Computed properties of ZrNbPd2Si4 (Pm)

ZrNbPd2Si4 was built from ZrTiPd2Si4 (Pm; itself made from TiSi by substitution) by replacing Ti by Nb.

PBEsol: plane-wave DFT (VASP), gave the structure

Computing times, on virtual CPUs of a shared server
Method | k-points | One run
PBEsol (VASP) | 8×11×6 | 4.7 min on 1 CPU
One run is the wall time to compute the 8-atom cell from scratch, at fixed geometry with those k-points, plus any analysis of its bands, orbitals and charges, which differs between methods.

The density of states is a broadened average over interpolated bands, and can be 20% or more from the value at the Fermi level itself.

The crystal is monoclinic, Pm (No. 6), with a = 4.825 Å, b = 3.697 Å, c = 6.944 Å, β = 91.1°. Its sites are Si 1b (0.846, 1/2, 0.461), 1a (0.154, 0, 0.561), 1a (0.342, 0, 0.045), 1b (0.660, 1/2, 0.947); Nb 1b (0.148, 1/2, 0.822); Zr 1b (0.354, 1/2, 0.323); Pd 1a (0.645, 0, 0.677), 1a (0.851, 0, 0.165).

Method | Formation energy (eV/atom) | Volume per atom (Å³) | Density of states at E_F (states/eV per atom)
PBEsol | −0.532 | 15.48 | 0.39

It has no band gap in PBEsol, and the states at the Fermi level are mainly Nb d, Pd d and Zr d.